Crystal record: Zr2Pt2GeSn (R3m)

This crystal was modelled from Ti2Pt2GeSi (R3m; itself made from TiPtGe by substitution) by replacing Si by Sn, then replacing Ti by Zr.

Method
The geometry is from r2SCAN (our DFT code, 500 eV cutoff) under symmetry constraints. Single-point runs followed with the hybrid HSE06 (our DFT code). Values from PBEsol (our DFT code) follow a separate relaxation.

Computing times, on virtual CPUs of a shared AMD EPYC server
Method | k-points | One run
r2SCAN (our DFT code) | 7×7×7 | 53 s on 1 CPU
PBEsol (our DFT code) | 7×7×7 | 29 s on 1 CPU
MGGAC (VASP) | 7×7×7 | not given
HSE06 (our DFT code) | 4×4×4 | 58 s on 1 CPU
MN15 (VASP) | 4×4×4 | not given
One run is the wall time to compute the 6-atom cell from scratch, at fixed geometry with those k-points, plus any analysis of its bands, orbitals and charges, which differs between methods.

Spin-orbit coupling is left out of the properties listed below, though the crystal holds Pt.

Properties
Band gap (eV): r2SCAN gives 1.18, HSE06 gives 1.39, PBEsol gives 1.07
Formation energy (eV/atom): r2SCAN gives −1.129, PBEsol gives −1.036
Volume per atom (Å³): r2SCAN gives 20.62, PBEsol gives 20.24
Mean static permittivity: r2SCAN gives 19.8, PBEsol gives 21.0
Bulk modulus (GPa): PBEsol gives 152
Harmonic-mean electron mass (m_e): r2SCAN gives 0.960, PBEsol gives 0.947

In r2SCAN the gap is indirect; the valence edge is mainly Zr d; the conduction edge is mainly Zr d and Pt d. MN15 typically makes a semiconductor's gap 1.1 eV too wide. The hybrid MN15 in the program VASP disagrees on the band gap, giving 2.42 eV.

Stability
At 0 K, r2SCAN finds no imaginary vibration at the zone centre.

Structure
data_Zr2Pt2GeSn
_symmetry_space_group_name_H-M 'R3m'
_symmetry_Int_Tables_number 160
_cell_length_a 4.437
_cell_length_b 4.437
_cell_length_c 21.769
_cell_angle_alpha 90
_cell_angle_beta 90
_cell_angle_gamma 120
loop_
_atom_site_label
_atom_site_fract_x
_atom_site_fract_y
_atom_site_fract_z
Sn1 0 0 0.7499
Zr1 0 0 0.9979
Zr2 0 0 0.5023
Ge1 0 0 0.2505
Pt1 0 0 0.8765
Pt2 0 0 0.3729